Relaxed structures: TiW7

One point defect at a time was put into TiW7: Ti vacancy; W vacancy (site 4 of 4); O interstitial. The perfect cell has 32 atoms. Its lattice was held, and the atoms relaxed.

A neutral Ti vacancy in TiW7 (P4/mmm), 32-atom cell, relaxed in r2SCAN:
{"group": "I4/mmm", "cell": {"a": 8.95, "c": 12.64}, "sites": [["Ti", "2b", 0, 0, 0.5], ["Ti", "4c", 0, 0.5, 0], ["W", "4d", 0, 0.5, 0.25], ["W", "4e", 0, 0, 0.2495], ["W", "8f", 0.25, 0.25, 0.25], ["W", "8h", 0.2495, 0.2495, 0], ["W", "16n", 0, 0.2458, 0.1235], ["W", "16n", 0, 0.2507, 0.3739]]}

A neutral Ti vacancy in TiW7 (P4/mmm), 32-atom cell, relaxed in PBEsol:
{"group": "I4/mmm", "cell": {"a": 8.906, "c": 12.577}, "sites": [["Ti", "2b", 0, 0, 0.5], ["Ti", "4c", 0, 0.5, 0], ["W", "4d", 0, 0.5, 0.25], ["W", "4e", 0, 0, 0.2496], ["W", "8f", 0.25, 0.25, 0.25], ["W", "8h", 0.2493, 0.2493, 0], ["W", "16n", 0, 0.2463, 0.1234], ["W", "16n", 0, 0.2504, 0.3744]]}

A neutral W vacancy (site 4 of 4) in TiW7 (P4/mmm), 32-atom cell, relaxed in r2SCAN:
{"group": "Imm2", "cell": {"a": 8.95, "b": 8.95, "c": 12.64}, "sites": [["Ti", "4c", 0.24, 0, 0.2456], ["Ti", "4c", 0.2499, 0, 0.7505], ["W", "2a", 0, 0, 0.3773], ["W", "2a", 0, 0, 0.6252], ["W", "2a", 0, 0, 0.8776], ["W", "2b", 0, 0.5, 0.1246], ["W", "2b", 0, 0.5, 0.3761], ["W", "2b", 0, 0.5, 0.6251], ["W", "2b", 0, 0.5, 0.8757], ["W", "4c", 0.2488, 0.5, 0.9994], ["W", "4c", 0.2494, 0, 0.0001], ["W", "4d", 0, 0.2451, 0.0031], ["W", "4d", 0, 0.249, 0.2494], ["W", "4d", 0, 0.2494, 0.5006], ["W", "4d", 0, 0.2518, 0.7509], ["W", "8e", 0.2493, 0.2508, 0.1237], ["W", "8e", 0.2497, 0.2504, 0.8749]]}

A neutral W vacancy (site 4 of 4) in TiW7 (P4/mmm), 32-atom cell, relaxed in PBEsol:
{"group": "Imm2", "cell": {"a": 8.906, "b": 8.906, "c": 12.577}, "sites": [["Ti", "4c", 0.2408, 0, 0.2458], ["Ti", "4c", 0.2499, 0.5, 0.2505], ["W", "2a", 0, 0, 0.3768], ["W", "2a", 0, 0, 0.6255], ["W", "2a", 0, 0, 0.8772], ["W", "2b", 0, 0.5, 0.1249], ["W", "2b", 0, 0.5, 0.3758], ["W", "2b", 0, 0.5, 0.6253], ["W", "2b", 0, 0.5, 0.8756], ["W", "4c", 0.249, 0.5, 0.9995], ["W", "4c", 0.2493, 0, 0.0003], ["W", "4d", 0, 0.2452, 0.0029], ["W", "4d", 0, 0.2487, 0.2492], ["W", "4d", 0, 0.2494, 0.5005], ["W", "4d", 0, 0.2516, 0.7508], ["W", "8e", 0.2493, 0.2507, 0.1241], ["W", "8e", 0.2497, 0.2504, 0.8746]]}

A neutral O interstitial in TiW7 (P4/mmm), 32-atom cell, relaxed in r2SCAN:
33
Lattice="4.4752 4.4752 6.3199 -4.4752 4.4752 -6.3199 -4.4752 4.4752 6.3199" pbc="T T T"
W -2.284 6.649 -3.133
W -2.272 4.435 -1.581
W -4.505 6.688 -1.581
Ti -0.068 4.439 -0.009
W -2.243 6.692 -0.007
Ti -0.032 8.914 -0.004
W -0.07 2.174 1.588
W -2.27 4.45 1.586
W -0.024 6.675 1.592
W -4.309 6.906 1.622
W -6.742 8.907 1.592
W -2.242 8.953 1.588
W -0.085 4.429 3.191
W -2.242 6.691 3.187
W 2.177 6.705 3.199
W -0.034 8.916 3.17
W -4.497 8.967 3.191
W -2.277 11.16 3.17
W -2.295 4.433 4.745
W 2.198 4.451 4.726
W -4.519 6.684 4.726
W -0.028 6.679 4.739
W -2.281 8.913 4.739
W -4.501 11.178 4.745
Ti -0.032 4.475 6.311
W -2.285 6.65 6.313
W 2.197 6.685 6.324
Ti -0.028 8.911 6.31
W -2.283 11.165 6.313
O -1.02 9.902 7.654
W -0.042 6.677 7.905
W -2.499 8.716 7.942
W -0.032 8.914 9.487

A neutral O interstitial in TiW7 (P4/mmm), 32-atom cell, relaxed in PBEsol:
33
Lattice="4.4529 4.4529 6.2884 -4.4529 4.4529 -6.2884 -4.4529 4.4529 6.2884" pbc="T T T"
W -2.277 6.614 -3.108
W -2.247 4.409 -1.564
W -4.479 6.661 -1.578
Ti -0.05 4.419 0.014
W -2.24 6.648 0.007
Ti -4.487 8.889 0.014
Ti -0.036 8.874 0.012
W -0.06 2.17 1.586
W -2.265 4.427 1.587
W -0.025 6.641 1.589
W -4.318 6.824 1.637
W -6.708 8.863 1.589
W -2.238 8.898 1.586
W -0.078 4.408 3.185
W -2.229 6.663 3.181
W 2.178 6.66 3.193
W -4.476 8.917 3.185
W -0.033 8.872 3.16
W -2.265 11.104 3.16
W -2.285 4.427 4.724
W 2.189 4.425 4.724
W -4.493 6.65 4.724
W -0.024 6.632 4.724
W -2.275 8.865 4.71
W -4.495 11.124 4.724
Ti 0.014 8.825 6.241
W -2.262 6.626 6.295
W 2.191 6.647 6.306
W -2.301 11.139 6.274
O -1.072 9.91 7.325
W -0.042 6.65 7.876
W -2.438 8.703 7.926
W -0.034 8.872 9.469
